Relaxed structures: Sb

Biaxial strain was applied to pure Sb in the (10-10) plane. Positive strain is tensile. The atoms and the rest of the lattice relaxed, so that the only stress is the imposed one.

Sb (R-3m), -3% biaxial strain in the (10-10) plane, relaxed in r2SCAN:
{"group": "C2/m", "cell": {"a": 7.709, "b": 4.21, "c": 4.631, "beta": 125.83}, "sites": [["Sb", "4i", 0.2381, 0, 0.7009]]}

Sb (R-3m), -3% biaxial strain in the (10-10) plane, relaxed in PBEsol:
{"group": "C2/m", "cell": {"a": 7.523, "b": 4.193, "c": 4.472, "beta": 125.22}, "sites": [["Sb", "4i", 0.2422, 0, 0.7702]]}

Sb (R-3m), -3% biaxial strain in the (10-10) plane, relaxed in HSE06:
{"group": "C2/m", "cell": {"a": 7.661, "b": 4.184, "c": 4.606, "beta": 125.5}, "sites": [["Sb", "4i", 0.236, 0, 0.6992]]}

Sb (R-3m), -3% biaxial strain in the (10-10) plane, relaxed in HSE12s:
{"group": "C2/m", "cell": {"a": 7.654, "b": 4.181, "c": 4.604, "beta": 125.46}, "sites": [["Sb", "4i", 0.2358, 0, 0.6987]]}

Sb (R-3m), -1.5% biaxial strain in the (10-10) plane, relaxed in r2SCAN:
{"group": "C2/m", "cell": {"a": 7.616, "b": 4.275, "c": 4.619, "beta": 124.33}, "sites": [["Sb", "4i", 0.2341, 0, 0.697]]}

Sb (R-3m), -1.5% biaxial strain in the (10-10) plane, relaxed in HSE06:
{"group": "C2/m", "cell": {"a": 7.562, "b": 4.248, "c": 4.599, "beta": 124.08}, "sites": [["Sb", "4i", 0.2327, 0, 0.6958]]}

Sb (R-3m), -1.5% biaxial strain in the (10-10) plane, relaxed in HSE12s:
{"group": "C2/m", "cell": {"a": 7.556, "b": 4.245, "c": 4.598, "beta": 124.05}, "sites": [["Sb", "4i", 0.2325, 0, 0.6952]]}

Sb (R-3m), +1.5% biaxial strain in the (10-10) plane, relaxed in r2SCAN:
{"group": "C2/m", "cell": {"a": 7.441, "b": 4.405, "c": 4.618, "beta": 121.67}, "sites": [["Sb", "4i", 0.2297, 0, 0.691]]}

Sb (R-3m), +1.5% biaxial strain in the (10-10) plane, relaxed in PBEsol:
{"group": "C2/m", "cell": {"a": 7.401, "b": 4.387, "c": 4.456, "beta": 122.79}, "sites": [["Sb", "4i", 0.2338, 0, 0.7035]]}

Sb (R-3m), +1.5% biaxial strain in the (10-10) plane, relaxed in HSE06:
{"group": "C2/m", "cell": {"a": 7.393, "b": 4.378, "c": 4.607, "beta": 121.56}, "sites": [["Sb", "4i", 0.2299, 0, 0.6902]]}

Sb (R-3m), +1.5% biaxial strain in the (10-10) plane, relaxed in HSE12s:
{"group": "C2/m", "cell": {"a": 7.39, "b": 4.375, "c": 4.607, "beta": 121.55}, "sites": [["Sb", "4i", 0.2296, 0, 0.6895]]}

Sb (R-3m), +3% biaxial strain in the (10-10) plane, relaxed in r2SCAN:
{"group": "C2/m", "cell": {"a": 7.365, "b": 4.47, "c": 4.625, "beta": 120.43}, "sites": [["Sb", "4i", 0.2284, 0, 0.6876]]}

Sb (R-3m), +3% biaxial strain in the (10-10) plane, relaxed in PBEsol:
{"group": "C2/m", "cell": {"a": 7.307, "b": 4.452, "c": 4.457, "beta": 121.48}, "sites": [["Sb", "4i", 0.2331, 0, 0.7007]]}

Sb (R-3m), +3% biaxial strain in the (10-10) plane, relaxed in HSE06:
{"group": "C2/m", "cell": {"a": 7.319, "b": 4.442, "c": 4.615, "beta": 120.35}, "sites": [["Sb", "4i", 0.2288, 0, 0.6872]]}

Sb (R-3m), +3% biaxial strain in the (10-10) plane, relaxed in HSE12s:
{"group": "C2/m", "cell": {"a": 7.318, "b": 4.439, "c": 4.616, "beta": 120.37}, "sites": [["Sb", "4i", 0.2285, 0, 0.6864]]}

Sb (R-3m), +3% biaxial strain in the (10-10) plane, other dimensions held, relaxed in r2SCAN:
{"group": "C2/m", "cell": {"a": 7.517, "b": 4.47, "c": 4.711, "beta": 122.13}, "sites": [["Sb", "4i", 0.2301, 0, 0.6856]]}

Sb (R-3m), +3% biaxial strain in the (10-10) plane, other dimensions held, relaxed in PBEsol:
{"group": "C2/m", "cell": {"a": 7.487, "b": 4.452, "c": 4.548, "beta": 123.28}, "sites": [["Sb", "4i", 0.2339, 0, 0.6979]]}

Sb (R-3m), +3% biaxial strain in the (10-10) plane, other dimensions held, relaxed in HSE06:
{"group": "C2/m", "cell": {"a": 7.47, "b": 4.442, "c": 4.698, "beta": 122.01}, "sites": [["Sb", "4i", 0.2297, 0, 0.6855]]}

Sb (R-3m), +3% biaxial strain in the (10-10) plane, other dimensions held, relaxed in HSE12s:
{"group": "C2/m", "cell": {"a": 7.465, "b": 4.439, "c": 4.697, "beta": 121.99}, "sites": [["Sb", "4i", 0.2296, 0, 0.6847]]}
